Relaxed structures: ZnO

In ZnO, every O atom was replaced by S or Se. Each began in the structure of ZnO, and the atoms and the lattice relaxed within its symmetry.

ZnO (P63mc), relaxed in PBE (SIESTA):
{"group": "P6_3mc", "cell": {"a": 3.269, "c": 5.274}, "sites": [["O", "2b", "1/3", "2/3", 0.3795], ["Zn", "2b", "1/3", "2/3", 0.0008]]}

ZnSe (P63mc), relaxed in PBEsol (VASP):
{"group": "P6_3mc", "cell": {"a": 3.982, "c": 6.542}, "sites": [["Se", "2b", "1/3", "2/3", 0.3772], ["Zn", "2b", "1/3", "2/3", 0.0031]]}
